Relaxed structures: Ba2Zn2O2SeTe

In Ba2Zn2O2SeTe, one Se atom in 4 was replaced by N, As or I. All runs used one cell of 32 atoms, in which the atoms and the lattice relaxed.

Ba2Zn2O2SeTe (P3m1), relaxed in r2SCAN+D3(BJ):
{"group": "P3m1", "cell": {"a": 4.23, "c": 12.421}, "sites": [["Ba", "1a", 0, 0, 0.0004], ["Ba", "1b", "1/3", "2/3", 0.4823], ["O", "1c", "2/3", "1/3", 0.4218], ["O", "1c", "2/3", "1/3", 0.9406], ["Se", "1b", "1/3", "2/3", 0.2031], ["Te", "1a", 0, 0, 0.7036], ["Zn", "1c", "2/3", "1/3", 0.2703], ["Zn", "1c", "2/3", "1/3", 0.7886]]}

N substituting for Se in Ba2Zn2O2SeTe (P3m1), 1 in 4, relaxed in r2SCAN:
{"group": "P3", "cell": {"a": 8.431, "c": 12.563}, "sites": [["Ba", "1a", 0, 0, 0.4999], ["Ba", "1b", "1/3", "2/3", 0.0134], ["Ba", "3d", 0.0034, 0.4938, 0.4595], ["Ba", "3d", 0.3279, 0.1563, 0.0136], ["N", "1a", 0, 0, 0.2004], ["O", "1c", "2/3", "1/3", 0.4143], ["O", "1c", "2/3", "1/3", 0.9494], ["O", "3d", 0.1464, 0.8362, 0.412], ["O", "3d", 0.1601, 0.8246, 0.9417], ["Se", "3d", 0.478, 0.4706, 0.2004], ["Te", "1b", "1/3", "2/3", 0.6996], ["Te", "3d", 0.3402, 0.1666, 0.7063], ["Zn", "1c", "2/3", "1/3", 0.26], ["Zn", "1c", "2/3", "1/3", 0.802], ["Zn", "3d", 0.0785, 0.8409, 0.2678], ["Zn", "3d", 0.1629, 0.8282, 0.7936]]}

N substituting for Se in Ba2Zn2O2SeTe (P3m1), 1 in 4, relaxed in PBEsol:
{"group": "P3", "cell": {"a": 8.32, "c": 12.429}, "sites": [["Ba", "1a", 0, 0, 0.4989], ["Ba", "1b", "1/3", "2/3", 0.0125], ["Ba", "3d", 0.0035, 0.4959, 0.4596], ["Ba", "3d", 0.3268, 0.157, 0.0162], ["N", "1a", 0, 0, 0.1954], ["O", "1c", "2/3", "1/3", 0.4153], ["O", "1c", "2/3", "1/3", 0.953], ["O", "3d", 0.1494, 0.8382, 0.4124], ["O", "3d", 0.1606, 0.8257, 0.943], ["Se", "3d", 0.4819, 0.4784, 0.2008], ["Te", "1b", "1/3", "2/3", 0.6984], ["Te", "3d", 0.3418, 0.1677, 0.7047], ["Zn", "1c", "2/3", "1/3", 0.259], ["Zn", "1c", "2/3", "1/3", 0.8043], ["Zn", "3d", 0.0878, 0.8464, 0.2655], ["Zn", "3d", 0.163, 0.8294, 0.7935]]}

N substituting for Se in Ba2Zn2O2SeTe (P3m1), 1 in 4, relaxed in r2SCAN+D3(BJ):
{"group": "P3", "cell": {"a": 8.373, "c": 12.485}, "sites": [["Ba", "1a", 0, 0, 0.5], ["Ba", "1b", "1/3", "2/3", 0.0133], ["Ba", "3d", 0.0038, 0.4953, 0.4612], ["Ba", "3d", 0.3268, 0.1559, 0.0152], ["N", "1a", 0, 0, 0.1974], ["O", "1c", "2/3", "1/3", 0.4152], ["O", "1c", "2/3", "1/3", 0.9509], ["O", "3d", 0.1483, 0.8378, 0.412], ["O", "3d", 0.16, 0.8247, 0.9415], ["Se", "3d", 0.4804, 0.4752, 0.201], ["Te", "1b", "1/3", "2/3", 0.6985], ["Te", "3d", 0.3412, 0.1672, 0.7052], ["Zn", "1c", "2/3", "1/3", 0.2601], ["Zn", "1c", "2/3", "1/3", 0.8029], ["Zn", "3d", 0.0839, 0.8441, 0.2665], ["Zn", "3d", 0.1628, 0.8286, 0.7927]]}

N substituting for Se in Ba2Zn2O2SeTe (P3m1), 1 in 4, relaxed in HSE06:
{"group": "P3", "cell": {"a": 8.404, "c": 12.698}, "sites": [["Ba", "1a", 0, 0, 0.4969], ["Ba", "1b", "1/3", "2/3", 0.0143], ["Ba", "3d", 0.0033, 0.4944, 0.4561], ["Ba", "3d", 0.3283, 0.1582, 0.0156], ["N", "1a", 0, 0, 0.201], ["O", "1c", "2/3", "1/3", 0.4125], ["O", "1c", "2/3", "1/3", 0.9497], ["O", "3d", 0.1472, 0.8364, 0.4117], ["O", "3d", 0.1616, 0.8267, 0.943], ["Se", "3d", 0.48, 0.4749, 0.2001], ["Te", "1b", "1/3", "2/3", 0.6997], ["Te", "3d", 0.3398, 0.1672, 0.7057], ["Zn", "1c", "2/3", "1/3", 0.2591], ["Zn", "1c", "2/3", "1/3", 0.8037], ["Zn", "3d", 0.0841, 0.8434, 0.2672], ["Zn", "3d", 0.1635, 0.8293, 0.7963]]}

As substituting for Se in Ba2Zn2O2SeTe (P3m1), 1 in 4, relaxed in r2SCAN:
{"group": "P3m1", "cell": {"a": 8.468, "c": 12.633}, "sites": [["As", "1a", 0, 0, 0.1978], ["Ba", "1a", 0, 0, 0.4788], ["Ba", "1b", "1/3", "2/3", 0.0053], ["Ba", "3d", 0.0002, 0.5001, 0.4763], ["Ba", "3d", 0.3324, 0.1662, 0.0038], ["O", "1c", "2/3", "1/3", 0.4192], ["O", "1c", "2/3", "1/3", 0.9407], ["O", "3d", 0.1669, 0.3337, 0.421], ["O", "3d", 0.1676, 0.3352, 0.9397], ["Se", "3d", 0.5, 0, 0.205], ["Te", "1b", "1/3", "2/3", 0.7034], ["Te", "3d", 0.3337, 0.1669, 0.7045], ["Zn", "1c", "2/3", "1/3", 0.2687], ["Zn", "1c", "2/3", "1/3", 0.7921], ["Zn", "3d", 0.1578, 0.3156, 0.2707], ["Zn", "3d", 0.1671, 0.3343, 0.7913]]}

As substituting for Se in Ba2Zn2O2SeTe (P3m1), 1 in 4, relaxed in PBEsol:
{"group": "P3m1", "cell": {"a": 8.383, "c": 12.479}, "sites": [["As", "1a", 0, 0, 0.1956], ["Ba", "1a", 0, 0, 0.4774], ["Ba", "1b", "1/3", "2/3", 0.0054], ["Ba", "3d", 0.0001, 0.5, 0.4761], ["Ba", "3d", 0.3323, 0.1661, 0.004], ["O", "1c", "2/3", "1/3", 0.4204], ["O", "1c", "2/3", "1/3", 0.9423], ["O", "3d", 0.1672, 0.3343, 0.4226], ["O", "3d", 0.1676, 0.3352, 0.9413], ["Se", "3d", 0.0004, 0.5002, 0.2045], ["Te", "1b", "1/3", "2/3", 0.7022], ["Te", "3d", 0.3337, 0.1668, 0.7032], ["Zn", "1c", "2/3", "1/3", 0.268], ["Zn", "1c", "2/3", "1/3", 0.7921], ["Zn", "3d", 0.1581, 0.3161, 0.2703], ["Zn", "3d", 0.1671, 0.3341, 0.7912]]}

As substituting for Se in Ba2Zn2O2SeTe (P3m1), 1 in 4, relaxed in r2SCAN+D3(BJ):
{"group": "P3m1", "cell": {"a": 8.427, "c": 12.536}, "sites": [["As", "1a", 0, 0, 0.1978], ["Ba", "1a", 0, 0, 0.4795], ["Ba", "1b", "1/3", "2/3", 0.0056], ["Ba", "3d", 0.0001, 0.5001, 0.4774], ["Ba", "3d", 0.3324, 0.1662, 0.0042], ["O", "1c", "2/3", "1/3", 0.4197], ["O", "1c", "2/3", "1/3", 0.9409], ["O", "3d", 0.1669, 0.3339, 0.4215], ["O", "3d", 0.1675, 0.3351, 0.94], ["Se", "3d", 0.0002, 0.5001, 0.2047], ["Te", "1b", "1/3", "2/3", 0.7027], ["Te", "3d", 0.3337, 0.1669, 0.7037], ["Zn", "1c", "2/3", "1/3", 0.2684], ["Zn", "1c", "2/3", "1/3", 0.7915], ["Zn", "3d", 0.1583, 0.3166, 0.2703], ["Zn", "3d", 0.1671, 0.3342, 0.7907]]}

As substituting for Se in Ba2Zn2O2SeTe (P3m1), 1 in 4, relaxed in HSE06:
{"group": "P3m1", "cell": {"a": 8.464, "c": 12.713}, "sites": [["As", "1a", 0, 0, 0.1971], ["Ba", "1a", 0, 0, 0.4763], ["Ba", "1b", "1/3", "2/3", 0.0055], ["Ba", "3d", 0.0003, 0.5002, 0.4745], ["Ba", "3d", 0.332, 0.166, 0.0044], ["O", "1c", "2/3", "1/3", 0.4191], ["O", "1c", "2/3", "1/3", 0.9415], ["O", "3d", 0.167, 0.3341, 0.4211], ["O", "3d", 0.1677, 0.3354, 0.9403], ["Se", "3d", 0.5001, 0.0001, 0.2046], ["Te", "1b", "1/3", "2/3", 0.7028], ["Te", "3d", 0.3337, 0.1669, 0.7039], ["Zn", "1c", "2/3", "1/3", 0.2692], ["Zn", "1c", "2/3", "1/3", 0.7938], ["Zn", "3d", 0.1584, 0.3168, 0.2711], ["Zn", "3d", 0.1671, 0.3342, 0.7927]]}

I substituting for Se in Ba2Zn2O2SeTe (P3m1), 1 in 4, spin-polarized, relaxed in r2SCAN:
{"group": "P3m1", "cell": {"a": 8.595, "c": 12.589}, "sites": [["Ba", "1a", 0, 0, 0.4678], ["Ba", "1b", "1/3", "2/3", 0.9988], ["Ba", "3d", 0.3359, 0.168, 0.9933], ["Ba", "3d", 0.5019, 0.0039, 0.4887], ["I", "1a", 0, 0, 0.1943], ["O", "1c", "2/3", "1/3", 0.4252], ["O", "1c", "2/3", "1/3", 0.9333], ["O", "3d", 0.1674, 0.3349, 0.9378], ["O", "3d", 0.1705, 0.341, 0.4239], ["Se", "3d", 0.5057, 0.0114, 0.2], ["Te", "1b", "1/3", "2/3", 0.7049], ["Te", "3d", 0.3298, 0.1649, 0.7029], ["Zn", "1c", "2/3", "1/3", 0.2751], ["Zn", "1c", "2/3", "1/3", 0.7831], ["Zn", "3d", 0.1673, 0.3346, 0.7879], ["Zn", "3d", 0.2182, 0.4364, 0.2855]]}

I substituting for Se in Ba2Zn2O2SeTe (P3m1), 1 in 4, spin-polarized, relaxed in PBEsol:
{"group": "P3m1", "cell": {"a": 8.52, "c": 12.381}, "sites": [["Ba", "1a", 0, 0, 0.4718], ["Ba", "1b", "1/3", "2/3", 0.0004], ["Ba", "3d", 0.3366, 0.1683, 0.9932], ["Ba", "3d", 0.5019, 0.0038, 0.4871], ["I", "1a", 0, 0, 0.1966], ["O", "1c", "2/3", "1/3", 0.4264], ["O", "1c", "2/3", "1/3", 0.9344], ["O", "3d", 0.1672, 0.3345, 0.9404], ["O", "3d", 0.1694, 0.3388, 0.4254], ["Se", "3d", 0.5054, 0.0108, 0.2001], ["Te", "1b", "1/3", "2/3", 0.7039], ["Te", "3d", 0.3294, 0.1647, 0.7019], ["Zn", "1c", "2/3", "1/3", 0.2731], ["Zn", "1c", "2/3", "1/3", 0.7817], ["Zn", "3d", 0.1675, 0.335, 0.788], ["Zn", "3d", 0.2119, 0.4239, 0.2822]]}

I substituting for Se in Ba2Zn2O2SeTe (P3m1), 1 in 4, spin-polarized, relaxed in r2SCAN+D3(BJ):
{"group": "P3m1", "cell": {"a": 8.553, "c": 12.497}, "sites": [["Ba", "1a", 0, 0, 0.4697], ["Ba", "1b", "1/3", "2/3", 0.9998], ["Ba", "3d", 0.336, 0.168, 0.994], ["Ba", "3d", 0.5019, 0.0039, 0.4889], ["I", "1a", 0, 0, 0.1956], ["O", "1c", "2/3", "1/3", 0.4253], ["O", "1c", "2/3", "1/3", 0.9335], ["O", "3d", 0.1674, 0.3349, 0.9384], ["O", "3d", 0.1702, 0.3404, 0.4242], ["Se", "3d", 0.506, 0.0119, 0.199], ["Te", "1b", "1/3", "2/3", 0.7043], ["Te", "3d", 0.3296, 0.1648, 0.7023], ["Zn", "1c", "2/3", "1/3", 0.2743], ["Zn", "1c", "2/3", "1/3", 0.7825], ["Zn", "3d", 0.1674, 0.3348, 0.7877], ["Zn", "3d", 0.2178, 0.4355, 0.2848]]}
